Relaxed structures from a DFT study of Mn on Ga's site in Ga2O3 (C2/m)

They can include metastable forms and reference structures, such as a clean host or a free molecule. Learned potentials proposed many of the starting structures, and made any amorphous part.

A periodic cell (Ga31MnO48, charge +4), relaxed in r2SCAN:
80
Lattice="7.5168 1.5199 -5.6385 -6.1282 7.5993 -0.0024 4.7396 7.5993 5.6432" pbc="T T T"
O 3.443 6.107 -5.307
Ga 5.161 3.036 -4.626
Ga 5.339 6.073 -4.609
O 7.321 2.903 -4.195
O 1.187 7.75 -4.207
Ga 2.191 6.027 -3.965
Mn 2.075 9.124 -3.967
O 4.998 4.536 -3.456
O 4.987 7.604 -3.452
O 4.952 1.533 -3.433
O 2.601 9.118 -2.42
O 2.578 3.089 -2.262
O 2.576 6.114 -2.2
O 8.711 7.589 -2.18
O 2.571 12.144 -2.182
Ga 5.427 4.544 -1.664
Ga -0.685 6.094 -1.65
Ga 5.432 7.585 -1.657
Ga 5.433 10.649 -1.665
Ga -0.722 9.113 -1.644
O 0.294 4.565 -1.374
O 6.415 6.063 -1.356
O 0.351 7.624 -1.439
O 6.413 9.118 -1.391
O 0.341 10.612 -1.448
O 6.429 12.17 -1.409
Ga 2.21 1.604 -1.155
Ga 2.206 4.561 -1.055
Ga 8.306 9.124 -1.072
Ga 8.312 6.099 -1.022
Ga 2.184 7.505 -0.919
Ga 2.181 10.747 -0.918
O 4.09 4.534 -0.362
O -2.066 6.133 -0.36
O 4.069 7.615 -0.375
O -2.089 9.059 -0.364
O 4.074 10.636 -0.378
O 10.208 9.127 -0.321
O 4.084 13.724 -0.319
O 2.036 2.998 0.328
O 2.038 9.13 0.26
O 8.098 10.647 0.315
O 2.046 6.032 0.37
O 8.087 7.616 0.357
O 2.039 12.204 0.386
O -4.226 7.596 0.576
Ga 3.927 9.122 1.03
Ga -2.199 10.63 1.038
Ga 3.771 15.226 1.019
Ga 3.919 6.054 1.067
Ga -2.063 7.591 1.075
Ga 3.923 12.198 1.072
O -0.201 7.589 1.313
O -0.284 10.614 1.291
O 5.829 12.215 1.347
O -0.276 4.54 1.369
O 5.799 6.069 1.428
O 5.804 9.125 1.4
Ga 0.744 9.127 1.65
Ga 6.772 10.658 1.622
Ga 0.667 12.147 1.648
Ga 0.808 3.109 1.691
Ga 0.731 6.056 1.697
Ga 6.776 7.598 1.682
O 3.54 4.532 2.215
O 3.553 7.602 2.202
O -2.552 9.091 2.183
O 3.581 10.645 2.192
O 3.608 13.745 2.212
O 1.208 9.11 3.414
O 1.221 12.112 3.397
O 1.106 15.197 3.488
Ga 4.02 7.601 3.979
Ga 4.028 10.642 3.976
Ga -2.114 12.161 3.989
O 5.024 9.118 4.369
O -1.1 13.681 4.368
Ga 0.836 13.59 4.494
Ga 0.811 10.616 4.56
O 2.704 10.616 5.305

A periodic cell (Ga31MnO48, charge +4, atomic moments summing to 1.9 μB), relaxed in r2SCAN:
80
Lattice="7.5168 1.5199 -5.6385 -6.1282 7.5993 -0.0024 4.7396 7.5993 5.6432" pbc="T T T"
O 3.441 6.098 -5.308
Ga 5.199 3.03 -4.619
Ga 5.333 6.073 -4.606
O 7.317 2.908 -4.212
O 1.187 7.742 -4.22
Ga 2.178 6.057 -3.966
Mn 2.113 9.124 -3.956
O 4.992 4.537 -3.451
O 4.94 1.532 -3.438
O 4.979 7.598 -3.447
O 2.561 9.12 -2.368
O 2.57 3.089 -2.255
O 2.575 6.111 -2.197
O 8.7 7.589 -2.189
O 2.571 12.147 -2.184
Ga 5.421 4.546 -1.661
Ga 5.427 7.583 -1.66
Ga -0.723 9.113 -1.658
Ga 5.425 10.642 -1.668
Ga -0.692 6.095 -1.647
O 0.296 4.57 -1.368
O 0.339 7.62 -1.434
O 6.418 9.114 -1.375
O 0.329 10.618 -1.44
O 6.431 12.16 -1.388
O 6.417 6.063 -1.342
Ga 2.213 1.596 -1.142
Ga 8.32 9.12 -1.059
Ga 2.204 4.565 -1.046
Ga 8.322 6.092 -1.02
Ga 2.18 7.526 -0.938
Ga 2.177 10.726 -0.938
O 4.088 4.541 -0.356
O -2.069 6.127 -0.359
O 4.07 7.614 -0.371
O -2.085 9.066 -0.367
O 4.074 10.639 -0.374
O 10.213 9.122 -0.329
O 4.09 13.722 -0.321
O 2.038 3.007 0.332
O 2.036 9.13 0.279
O 8.118 10.647 0.316
O 2.041 6.048 0.371
O 8.108 7.611 0.354
O 2.039 12.192 0.378
O -4.213 7.593 0.522
Ga 3.923 9.125 1.026
Ga -2.204 10.627 1.037
Ga 3.809 15.227 1.033
Ga 3.914 6.063 1.058
Ga -2.104 7.592 1.069
Ga 3.923 12.196 1.064
O -0.229 7.587 1.317
O -0.29 10.619 1.297
O 5.836 12.218 1.333
O -0.281 4.528 1.369
O 5.804 6.076 1.407
O 5.814 9.131 1.381
Ga 0.724 9.121 1.643
Ga 6.793 10.667 1.624
Ga 0.67 12.147 1.644
Ga 0.787 3.079 1.685
Ga 0.71 6.053 1.683
Ga 6.797 7.603 1.676
O 3.551 4.541 2.217
O 3.565 7.607 2.208
O -2.56 9.098 2.189
O 3.588 10.647 2.197
O 3.606 13.732 2.213
O 1.194 9.108 3.413
O 1.209 12.117 3.399
O 1.107 15.197 3.477
Ga 4.037 7.598 3.988
Ga 4.038 10.646 3.985
Ga -2.108 12.156 3.993
O 5.03 9.122 4.354
O -1.097 13.672 4.355
Ga 0.832 13.603 4.51
Ga 0.822 10.62 4.574
O 2.71 10.615 5.303

A periodic cell (Ga31MnO48, charge +2, atomic moments summing to 1.9 μB), relaxed in r2SCAN:
80
Lattice="7.5168 1.5199 -5.6385 -6.1282 7.5993 -0.0024 4.7396 7.5993 5.6432" pbc="T T T"
O 3.433 6.089 -5.302
Ga 5.229 3.027 -4.614
Ga 5.327 6.073 -4.602
O 7.294 2.92 -4.22
O 1.168 7.73 -4.225
Ga 8.272 4.578 -3.959
Ga 2.144 6.073 -3.973
Mn 2.132 9.126 -3.958
O 4.938 1.53 -3.432
O 5.002 4.537 -3.45
O 4.959 7.597 -3.446
O 2.549 9.121 -2.319
O 2.57 3.072 -2.235
O 2.565 6.1 -2.203
O 8.706 7.591 -2.188
O 2.563 12.152 -2.191
Ga 5.426 4.551 -1.659
Ga -0.695 6.093 -1.65
Ga 5.433 7.59 -1.662
Ga -0.717 9.117 -1.657
Ga 5.432 10.642 -1.672
O 0.289 4.566 -1.374
O 6.42 6.07 -1.364
O 0.319 7.616 -1.4
O 6.42 9.117 -1.393
O 0.314 10.625 -1.407
O 6.426 12.162 -1.397
Ga 2.199 1.576 -1.108
Ga 2.2 4.562 -1.051
Ga 8.317 9.121 -1.063
Ga 8.322 6.093 -1.028
Ga 2.186 7.541 -0.973
Ga 2.185 10.706 -0.972
O 4.087 4.55 -0.358
O -2.062 6.113 -0.356
O 4.074 7.616 -0.375
O -2.074 9.08 -0.358
O 4.079 10.637 -0.377
O 10.216 9.123 -0.335
O 4.097 13.714 -0.328
O 2.031 3.016 0.339
O 2.037 9.127 0.291
O 8.13 10.644 0.329
O 2.039 6.057 0.361
O 8.126 7.609 0.36
O 2.04 12.185 0.372
O -4.174 7.589 0.466
Ga 3.933 9.125 1.037
Ga -2.205 10.633 1.043
Ga 3.844 15.23 1.034
Ga 3.923 6.07 1.057
Ga -2.124 7.591 1.063
Ga 3.929 12.188 1.058
O -0.292 10.621 1.337
O -0.284 4.536 1.373
O 5.817 6.078 1.401
O -0.245 7.587 1.353
O 5.823 9.129 1.387
O 5.836 12.203 1.356
Ga 6.803 10.659 1.642
Ga 0.72 6.056 1.685
Ga 6.804 7.604 1.678
Ga 0.727 9.119 1.653
Ga 0.679 12.151 1.655
O 3.548 4.546 2.205
O 3.561 7.606 2.199
O -2.577 9.099 2.189
O 3.575 10.651 2.188
O 3.614 13.728 2.208
O 1.199 9.112 3.421
O 1.207 12.129 3.413
O 1.129 15.198 3.476
Ga 4.034 7.598 3.975
Ga 4.031 10.643 3.967
Ga -2.105 12.156 3.976
O 5.025 9.123 4.317
O -1.101 13.672 4.315
Ga 0.818 13.62 4.534
Ga 0.813 10.621 4.574
O 2.713 10.618 5.3

A periodic cell (Ga31MnO48, atomic moments summing to 3.8 μB), relaxed in r2SCAN:
80
Lattice="7.5168 1.5199 -5.6385 -6.1282 7.5993 -0.0024 4.7396 7.5993 5.6432" pbc="T T T"
O 3.426 6.064 -5.299
Ga 5.365 3.034 -4.592
Ga 5.303 6.08 -4.601
O 1.151 7.609 -4.25
O 7.274 3.048 -4.245
Ga 8.223 4.581 -3.968
Ga 2.099 6.076 -3.974
Mn 2.279 9.127 -3.929
O 4.885 7.624 -3.451
O 4.968 1.526 -3.435
O 4.961 4.561 -3.442
O 2.575 3.046 -2.217
O 2.555 6.08 -2.19
O 8.707 7.609 -2.196
O 2.558 12.176 -2.189
O 2.413 9.127 -2.122
Ga 5.407 4.58 -1.664
Ga -0.704 6.071 -1.67
Ga 5.405 7.612 -1.676
Ga -0.681 9.128 -1.671
Ga 5.407 10.627 -1.68
O 0.295 4.556 -1.372
O 6.414 6.101 -1.387
O 6.423 9.119 -1.391
O 6.419 12.136 -1.395
O 0.267 7.589 -1.33
O 0.268 10.668 -1.335
Ga 2.21 1.517 -1.093
Ga 2.2 4.556 -1.045
Ga 8.333 6.096 -1.036
Ga 2.167 7.58 -1
Ga 8.343 9.123 -1.028
Ga 2.17 10.674 -1.002
O 4.081 4.572 -0.351
O -2.04 6.073 -0.36
O 4.074 7.614 -0.361
O -2.036 9.12 -0.363
O 4.077 10.636 -0.364
O 10.243 9.117 -0.345
O 4.104 13.681 -0.348
O -4.106 7.595 0.226
O 2.031 3.045 0.342
O 8.182 7.602 0.346
O 2.028 6.082 0.368
O 2.026 9.126 0.394
O 8.183 10.633 0.356
O 2.031 12.173 0.369
Ga -2.191 7.597 0.998
Ga -2.225 10.635 1.034
Ga 3.934 12.166 1.044
Ga 3.919 6.079 1.053
Ga 3.923 9.123 1.052
Ga 3.975 15.213 1.051
O -0.309 4.58 1.387
O 5.829 6.075 1.359
O -0.31 7.602 1.401
O 5.838 9.121 1.355
O -0.323 10.629 1.396
O 5.843 12.154 1.364
Ga 6.835 7.597 1.631
Ga 0.699 6.088 1.678
Ga 0.692 9.12 1.687
Ga 6.842 10.636 1.652
Ga 0.684 12.15 1.664
O 3.55 4.55 2.202
O 3.577 7.598 2.206
O -2.639 9.088 2.186
O 3.576 10.65 2.2
O 3.594 13.69 2.198
O 1.189 9.116 3.449
O 1.186 12.138 3.428
O 1.197 15.188 3.39
Ga 4.053 7.589 3.984
Ga 4.041 10.635 3.975
Ga -2.096 12.14 3.97
O 5.043 9.119 4.239
O -1.089 13.656 4.235
Ga 0.815 10.626 4.607
Ga 0.816 13.666 4.553
O 2.718 10.633 5.291

A periodic cell (Ga31MnO48, charge -2), relaxed in r2SCAN:
80
Lattice="7.5168 1.5199 -5.6385 -6.1282 7.5993 -0.0024 4.7396 7.5993 5.6432" pbc="T T T"
O 3.43 6.094 -5.292
Ga 5.294 3.083 -4.667
Ga 5.325 6.082 -4.611
O 7.154 3.009 -4.329
O 1.022 7.611 -4.316
Ga 8.206 4.434 -3.978
Ga 2.107 6.204 -3.975
O 5.052 1.515 -3.474
O 4.895 4.574 -3.456
O 4.974 7.572 -3.425
Mn 0.991 9.115 -3.119
O 2.602 3.016 -2.182
O 2.598 6.097 -2.193
O 8.661 7.586 -2.241
O 2.591 12.125 -2.211
O 2.6 9.112 -2.101
Ga 5.422 4.544 -1.7
Ga -0.684 6.072 -1.699
Ga 5.426 7.585 -1.653
Ga -0.812 9.114 -1.593
Ga 5.43 10.632 -1.641
O 0.344 7.608 -1.492
O 0.345 10.622 -1.501
O 0.334 4.562 -1.39
O 6.424 6.058 -1.383
O 6.423 9.107 -1.38
O 6.419 12.162 -1.374
Ga 2.236 4.555 -1.053
Ga 8.33 6.054 -1.092
Ga 8.327 9.112 -1.076
Ga 2.18 1.472 -0.982
Ga 2.268 7.6 -0.995
Ga 2.268 10.624 -0.997
O 4.113 4.563 -0.351
O -1.973 6.03 -0.367
O 10.179 9.114 -0.4
O 4.083 13.654 -0.388
O 4.138 7.591 -0.299
O -2.034 9.179 -0.293
O 4.139 10.645 -0.298
O -4.029 7.59 0.248
O 8.154 7.586 0.315
O 8.146 10.647 0.341
O 2.049 12.144 0.34
O 2.034 3.046 0.366
O 2.044 6.082 0.361
O 2.045 9.11 0.435
Ga 3.904 15.144 0.981
Ga 3.941 6.089 1.073
Ga -2.332 7.594 1.085
Ga 3.939 9.119 1.1
Ga -2.214 10.656 1.07
Ga 3.959 12.161 1.056
O -0.341 7.584 1.321
O -0.285 10.656 1.334
O -0.287 4.491 1.376
O 5.852 6.087 1.372
O 5.851 9.152 1.383
O 5.864 12.216 1.405
Ga 0.654 6.049 1.623
Ga 6.843 7.619 1.652
Ga 0.654 9.1 1.663
Ga 6.846 10.686 1.691
Ga 0.727 12.168 1.663
O 3.575 4.572 2.211
O 3.599 7.599 2.244
O -2.541 9.142 2.229
O 3.574 10.656 2.221
O 3.51 13.649 2.189
O 1.131 9.132 3.431
O 1.162 12.181 3.441
O 1.264 15.23 3.383
Ga 4.07 7.599 4.034
Ga 4.053 10.656 3.985
Ga -2.07 12.171 3.979
O 5.046 9.137 4.236
O -1.062 13.677 4.231
Ga 0.8 10.669 4.588
Ga 0.846 13.738 4.629
O 2.689 10.653 5.252

A periodic cell (Ga31MnO48, charge -2, atomic moments summing to 3.9 μB), relaxed in r2SCAN:
80
Lattice="7.5168 1.5199 -5.6385 -6.1282 7.5993 -0.0024 4.7396 7.5993 5.6432" pbc="T T T"
O 3.416 6.084 -5.294
Ga 5.3 3.051 -4.591
Ga 5.307 6.081 -4.6
O 7.144 3.116 -4.285
O 1.013 7.523 -4.28
Ga 8.21 4.541 -3.984
Ga 2.082 6.1 -3.974
Mn 2.149 9.119 -3.968
O 4.909 1.52 -3.445
O 4.897 4.579 -3.431
O 4.957 7.603 -3.445
O 2.578 3.046 -2.202
O 2.573 6.087 -2.193
O 8.692 7.602 -2.213
O 2.574 12.154 -2.209
O 2.632 9.12 -2.071
Ga 5.418 4.563 -1.671
Ga -0.69 6.075 -1.685
Ga 5.403 7.603 -1.663
Ga -0.677 9.122 -1.698
Ga 5.402 10.629 -1.666
O 0.311 4.558 -1.379
O 6.421 6.084 -1.387
O 0.303 7.596 -1.374
O 6.418 9.116 -1.376
O 0.301 10.65 -1.377
O 6.414 12.148 -1.374
Ga 2.239 1.509 -1.063
Ga 8.333 6.074 -1.062
Ga 2.215 4.565 -1.042
Ga 2.215 7.61 -1.023
Ga 8.332 9.118 -1.048
Ga 2.212 10.633 -1.031
O -2.004 6.051 -0.367
O -1.994 9.148 -0.371
O 10.207 9.12 -0.356
O 4.078 13.662 -0.366
O 4.098 4.567 -0.346
O 4.111 7.588 -0.311
O 4.107 10.649 -0.318
O -3.999 7.602 0.224
O 2.04 3.045 0.347
O 8.156 7.594 0.331
O 2.03 12.157 0.345
O 2.035 6.082 0.36
O 2.032 9.12 0.411
O 8.153 10.641 0.35
Ga -2.21 7.598 1.012
Ga -2.207 10.639 1.034
Ga 3.925 12.159 1.048
Ga 3.91 15.189 1.044
Ga 3.921 6.083 1.064
Ga 3.916 9.121 1.075
O -0.302 4.561 1.377
O 5.833 6.077 1.37
O -0.307 7.601 1.375
O 5.83 9.129 1.378
O -0.303 10.649 1.383
O 5.83 12.158 1.392
Ga 6.828 7.604 1.64
Ga 0.69 6.079 1.655
Ga 0.682 9.123 1.678
Ga 6.834 10.647 1.672
Ga 0.709 12.162 1.661
O 3.562 4.558 2.206
O 3.575 7.597 2.233
O -2.553 9.117 2.19
O 3.561 10.647 2.223
O 3.512 13.659 2.204
O 1.164 9.123 3.446
O 1.169 12.155 3.435
O 1.211 15.198 3.387
Ga 4.054 7.6 4.013
Ga 4.042 10.638 3.995
Ga -2.093 12.156 3.98
O -1.078 13.67 4.247
O 5.059 9.124 4.251
Ga 0.803 10.645 4.602
Ga 0.839 13.692 4.58
O 2.688 10.654 5.279

A periodic cell (Ga31MnO48, charge -1, atomic moments summing to 4.7 μB), relaxed in r2SCAN:
80
Lattice="7.5168 1.5199 -5.6385 -6.1282 7.5993 -0.0024 4.7396 7.5993 5.6432" pbc="T T T"
O 3.419 6.084 -5.291
Ga 5.3 3.051 -4.591
Ga 5.309 6.081 -4.601
O 7.143 3.115 -4.289
O 1.012 7.523 -4.284
Ga 8.206 4.539 -3.985
Ga 2.081 6.101 -3.974
Mn 2.149 9.118 -3.967
O 4.91 1.52 -3.445
O 4.9 4.579 -3.43
O 4.962 7.602 -3.444
O 2.574 3.046 -2.202
O 2.569 6.087 -2.193
O 8.685 7.602 -2.214
O 2.569 12.154 -2.209
O 2.631 9.119 -2.067
Ga 5.42 4.562 -1.671
Ga -0.689 6.075 -1.686
Ga 5.404 7.601 -1.663
Ga -0.676 9.122 -1.698
Ga 5.404 10.63 -1.666
O 0.309 4.559 -1.377
O 6.419 6.083 -1.385
O 0.3 7.595 -1.374
O 6.413 9.116 -1.373
O 0.299 10.649 -1.376
O 6.411 12.149 -1.37
Ga 2.238 1.509 -1.062
Ga 8.331 6.074 -1.063
Ga 2.214 4.565 -1.041
Ga 2.213 7.609 -1.022
Ga 8.328 9.117 -1.048
Ga 2.21 10.633 -1.03
O -2.004 6.05 -0.371
O 10.204 9.12 -0.363
O -1.994 9.151 -0.373
O 4.075 13.662 -0.373
O 4.096 4.567 -0.35
O 4.111 7.586 -0.314
O 4.108 10.651 -0.321
O -3.994 7.603 0.225
O 8.157 7.593 0.334
O 2.031 12.156 0.35
O 2.043 3.046 0.352
O 2.036 6.083 0.365
O 2.035 9.12 0.418
O 8.155 10.641 0.355
Ga -2.208 7.598 1.013
Ga -2.204 10.64 1.034
Ga 3.929 12.159 1.045
Ga 3.911 15.189 1.044
Ga 3.925 6.083 1.063
Ga 3.918 9.122 1.075
O -0.3 4.56 1.374
O 5.836 6.077 1.366
O -0.305 7.601 1.373
O 5.833 9.129 1.375
O -0.3 10.649 1.381
O 5.833 12.159 1.391
Ga 6.826 7.604 1.639
Ga 0.687 6.078 1.654
Ga 0.679 9.123 1.679
Ga 6.831 10.648 1.673
Ga 0.708 12.162 1.661
O 3.569 4.56 2.207
O 3.582 7.597 2.234
O -2.548 9.118 2.191
O 3.567 10.648 2.223
O 3.514 13.657 2.204
O 1.156 9.123 3.447
O 1.163 12.155 3.435
O 1.208 15.198 3.385
Ga 4.057 7.601 4.015
Ga 4.044 10.639 3.995
Ga -2.09 12.157 3.98
O -1.08 13.671 4.249
O 5.056 9.126 4.254
Ga 0.801 10.645 4.603
Ga 0.838 13.693 4.58
O 2.685 10.654 5.273

A periodic cell (Ga31MnO48, charge +1, atomic moments summing to 2.9 μB), relaxed in r2SCAN:
80
Lattice="7.5168 1.5199 -5.6385 -6.1282 7.5993 -0.0024 4.7396 7.5993 5.6432" pbc="T T T"
O 3.439 6.068 -5.307
Ga 5.295 3.03 -4.6
Ga 5.324 6.074 -4.605
O 1.184 7.693 -4.312
O 7.277 2.963 -4.159
Ga 2.128 6.087 -3.988
Mn 2.19 9.125 -3.951
Ga 8.259 4.562 -3.948
O 4.961 1.526 -3.435
O 4.979 4.55 -3.445
O 4.926 7.603 -3.446
O 2.567 3.059 -2.225
O 2.547 6.107 -2.208
O 8.703 7.602 -2.191
O 2.466 9.174 -2.208
O 2.567 12.17 -2.175
Ga 5.412 4.57 -1.66
Ga -0.686 6.087 -1.657
Ga 5.426 7.601 -1.668
Ga -0.704 9.129 -1.661
Ga 5.414 10.634 -1.675
O 0.295 4.56 -1.371
O 6.418 6.084 -1.374
O 0.303 7.615 -1.378
O 6.422 9.122 -1.389
O 6.42 12.148 -1.397
O 0.276 10.654 -1.345
Ga 2.204 1.536 -1.101
Ga 2.198 4.565 -1.053
Ga 8.327 6.097 -1.026
Ga 2.184 7.582 -0.994
Ga 8.33 9.125 -1.043
Ga 2.171 10.689 -0.982
O 4.074 4.563 -0.357
O -2.036 6.086 -0.359
O 4.073 7.62 -0.374
O -2.062 9.096 -0.362
O 4.079 10.64 -0.362
O 10.233 9.122 -0.341
O 4.102 13.701 -0.337
O 2.025 3.016 0.341
O -4.142 7.534 0.317
O 8.157 10.638 0.346
O 2.03 6.074 0.36
O 8.157 7.607 0.355
O 2.028 9.128 0.351
O 2.037 12.18 0.379
Ga -2.174 7.588 1.028
Ga 3.926 9.128 1.044
Ga -2.219 10.63 1.038
Ga 3.912 15.224 1.034
Ga 3.915 6.075 1.053
Ga 3.935 12.178 1.054
O -0.287 4.539 1.385
O 5.82 6.075 1.37
O -0.286 7.589 1.374
O 5.828 9.126 1.373
O -0.315 10.626 1.377
O 5.845 12.189 1.359
Ga 6.819 10.651 1.647
Ga 0.708 6.067 1.681
Ga 6.815 7.599 1.653
Ga 0.699 9.116 1.671
Ga 0.678 12.151 1.664
O 3.536 4.545 2.199
O 3.567 7.604 2.2
O -2.613 9.09 2.187
O 3.583 10.651 2.2
O 3.631 13.718 2.202
O 1.192 9.115 3.436
O 1.203 12.136 3.424
O 1.171 15.194 3.424
Ga 4.045 7.586 3.975
Ga 4.044 10.635 3.975
Ga -2.105 12.145 3.967
O -1.091 13.656 4.238
O 5.032 9.111 4.298
Ga 0.818 13.65 4.549
Ga 0.815 10.624 4.591
O 2.725 10.615 5.301

A periodic cell (Ga31MnO48, charge +3, atomic moments summing to 1 μB), relaxed in r2SCAN:
80
Lattice="7.5168 1.5199 -5.6385 -6.1282 7.5993 -0.0024 4.7396 7.5993 5.6432" pbc="T T T"
O 3.44 6.098 -5.307
Ga 5.195 3.03 -4.62
Ga 5.335 6.072 -4.605
O 7.318 2.911 -4.214
O 1.187 7.74 -4.223
Ga 2.176 6.054 -3.965
Mn 2.111 9.124 -3.958
O 4.996 4.536 -3.453
O 4.98 7.598 -3.453
O 4.946 1.531 -3.437
O 2.562 9.12 -2.369
O 2.573 3.085 -2.25
O 2.575 6.111 -2.196
O 8.706 7.589 -2.184
O 2.573 12.147 -2.182
Ga 5.424 4.549 -1.664
Ga -0.69 6.095 -1.65
Ga 5.431 7.587 -1.663
Ga -0.718 9.114 -1.658
Ga 5.43 10.644 -1.672
O 0.293 4.568 -1.374
O 6.416 6.066 -1.354
O 0.341 7.62 -1.433
O 6.415 9.117 -1.396
O 0.33 10.621 -1.441
O 6.427 12.164 -1.406
Ga 2.209 1.594 -1.141
Ga 2.204 4.564 -1.051
Ga 8.308 9.121 -1.069
Ga 8.317 6.096 -1.024
Ga 2.185 7.526 -0.938
Ga 2.181 10.728 -0.937
O 4.09 4.542 -0.358
O -2.066 6.127 -0.36
O 4.072 7.617 -0.373
O -2.081 9.067 -0.369
O 4.076 10.636 -0.376
O 10.209 9.123 -0.327
O 4.089 13.718 -0.321
O 2.036 3.006 0.33
O 2.038 9.129 0.278
O 8.114 10.645 0.321
O 2.041 6.047 0.367
O 8.106 7.612 0.358
O 2.04 12.193 0.38
O -4.214 7.593 0.518
Ga 3.933 9.124 1.036
Ga -2.201 10.629 1.04
Ga 3.806 15.226 1.03
Ga 3.92 6.063 1.065
Ga -2.099 7.594 1.073
Ga 3.929 12.194 1.069
O -0.222 7.586 1.318
O -0.284 10.617 1.301
O -0.276 4.531 1.374
O 5.806 6.072 1.425
O 5.815 9.127 1.404
O 5.837 12.214 1.352
Ga 6.787 10.661 1.629
Ga 0.673 12.148 1.65
Ga 0.791 3.079 1.689
Ga 0.721 6.054 1.693
Ga 6.792 7.601 1.678
Ga 0.734 9.12 1.653
O 3.544 4.538 2.211
O 3.559 7.604 2.203
O -2.562 9.098 2.183
O 3.581 10.649 2.192
O 3.607 13.735 2.212
O 1.2 9.111 3.418
O 1.211 12.12 3.405
O 1.107 15.196 3.483
Ga 4.024 7.6 3.979
Ga 4.027 10.647 3.974
Ga -2.115 12.153 3.984
O 5.022 9.123 4.354
O -1.106 13.673 4.352
Ga 0.826 13.603 4.512
Ga 0.811 10.618 4.569
O 2.708 10.618 5.303

A periodic cell (Ga31MnO48, charge +4), relaxed in r2SCAN:
80
Lattice="7.5168 1.5199 -5.6385 -6.1282 7.5993 -0.0024 4.7396 7.5993 5.6432" pbc="T T T"
O 3.455 6.134 -5.278
Ga 5.322 6.018 -4.66
Ga 5.296 3.028 -4.607
O 7.211 3.037 -4.286
O 1.083 7.608 -4.269
Ga 8.199 4.559 -3.976
Ga 2.081 6.085 -3.992
Ga 2.061 9.124 -3.954
O 4.948 4.57 -3.455
O 5.041 7.76 -3.477
O 4.93 1.514 -3.432
O 2.589 3.039 -2.2
O 2.598 6.103 -2.227
O 8.664 7.609 -2.227
O 2.6 9.128 -2.207
O 2.573 12.148 -2.215
Ga 5.413 4.545 -1.677
Ga -0.684 6.077 -1.662
Ga -0.706 9.098 -1.671
Ga 5.441 7.602 -1.578
Ga 5.434 10.631 -1.57
O 0.306 4.555 -1.36
O 6.416 6.076 -1.421
O 6.44 9.117 -1.395
O 0.275 10.623 -1.37
O 6.418 12.156 -1.392
O 0.302 7.596 -1.324
Ga 2.203 1.536 -1.058
Ga 2.217 4.58 -1.074
Ga 2.222 7.604 -1.053
Ga 8.333 6.076 -1.041
Ga 8.354 9.111 -1.029
Ga 2.187 10.641 -1.036
O 4.082 4.564 -0.365
O -2.021 6.165 -0.298
O 4.087 7.603 -0.343
O -2.025 9.026 -0.291
O 10.213 9.116 -0.348
O 4.074 10.634 -0.343
O 4.078 13.678 -0.347
O 2.033 6.084 0.342
O 8.148 7.595 0.345
O 2.024 9.102 0.346
O 8.157 10.654 0.333
O 2.015 12.15 0.344
O 2.062 2.984 0.382
O -3.985 7.596 0.452
Ga -2.203 10.703 1
Ga 3.906 15.196 1.035
Ga 3.916 6.084 1.059
Mn -2.187 7.599 1.068
Ga 3.913 9.119 1.066
Ga 3.899 12.162 1.051
O -0.396 7.593 1.291
O -0.322 4.571 1.354
O 5.823 6.086 1.372
O 5.835 9.125 1.358
O -0.338 10.625 1.384
O 5.829 12.162 1.356
Ga 0.725 6.051 1.642
Ga 0.711 9.143 1.634
Ga 6.831 7.602 1.673
Ga 6.84 10.645 1.664
Ga 0.688 12.161 1.653
O 3.546 4.55 2.211
O 3.557 7.598 2.216
O -2.478 8.95 2.172
O 3.556 10.638 2.209
O 3.556 13.684 2.219
O 1.148 9.085 3.4
O 1.184 12.151 3.43
O 1.17 15.198 3.467
Ga 4.033 7.594 3.989
Ga 4.055 10.627 3.975
Ga -2.11 12.169 3.985
O 5.05 9.104 4.3
O -1.088 13.678 4.305
Ga 0.826 10.617 4.564
Ga 0.813 13.658 4.57
O 2.697 10.634 5.259

A periodic cell (Ga31MnO48, charge +4, atomic moments summing to 2 μB), relaxed in r2SCAN:
80
Lattice="7.5168 1.5199 -5.6385 -6.1282 7.5993 -0.0024 4.7396 7.5993 5.6432" pbc="T T T"
O 3.437 6.098 -5.289
Ga 5.297 3.044 -4.607
Ga 5.305 6.064 -4.624
O 7.219 3.04 -4.3
O 1.087 7.61 -4.267
Ga 8.215 4.569 -3.987
Ga 2.093 6.083 -3.988
Ga 2.093 9.125 -3.965
O 4.991 7.695 -3.472
O 4.953 1.52 -3.43
O 4.955 4.572 -3.436
O 2.575 3.035 -2.207
O 2.578 6.084 -2.213
O 8.681 7.604 -2.215
O 2.56 9.121 -2.196
O 2.563 12.155 -2.214
Ga 5.416 4.553 -1.656
Ga -0.689 6.071 -1.658
Ga -0.698 9.106 -1.662
Ga 5.425 7.603 -1.649
Ga 5.419 10.627 -1.646
O 0.305 4.552 -1.354
O 6.421 6.081 -1.386
O 6.442 9.115 -1.381
O 0.289 10.631 -1.363
O 6.421 12.145 -1.38
O 0.306 7.592 -1.328
Ga 2.212 1.528 -1.044
Ga 2.217 4.566 -1.043
Ga 8.34 6.08 -1.035
Ga 2.224 7.594 -1.036
Ga 8.356 9.119 -1.03
Ga 2.201 10.639 -1.03
O 4.098 7.598 -0.355
O 4.086 10.63 -0.358
O 4.089 4.553 -0.348
O -2.027 6.137 -0.326
O -2.027 9.055 -0.323
O 10.221 9.118 -0.342
O 4.087 13.679 -0.346
O 8.163 10.645 0.345
O 2.028 12.156 0.346
O 2.051 3.02 0.361
O 2.03 6.085 0.357
O -4.036 7.597 0.403
O 8.156 7.6 0.35
O 2.022 9.105 0.357
Ga 3.911 6.077 1.043
Mn -2.199 7.596 1.01
Ga 3.908 9.117 1.039
Ga -2.21 10.648 1.028
Ga 3.91 12.157 1.035
Ga 3.909 15.195 1.034
O -0.36 7.6 1.345
O 5.832 9.125 1.341
O 5.829 12.166 1.349
O -0.317 4.562 1.353
O 5.823 6.079 1.356
O -0.318 10.642 1.368
Ga 0.699 6.065 1.652
Ga 6.83 7.599 1.662
Ga 0.696 9.139 1.655
Ga 6.836 10.649 1.657
Ga 0.701 12.158 1.654
O 3.56 4.547 2.218
O 3.577 7.596 2.21
O -2.53 9.016 2.17
O 3.574 10.634 2.206
O 3.568 13.679 2.215
O 1.169 9.104 3.421
O 1.184 12.158 3.431
O 1.151 15.198 3.446
Ga 4.029 7.588 3.987
Ga 4.039 10.635 3.984
Ga -2.096 12.154 3.994
O 5.043 9.108 4.301
O -1.091 13.674 4.313
Ga 0.821 10.63 4.589
Ga 0.818 13.666 4.59
O 2.701 10.642 5.28
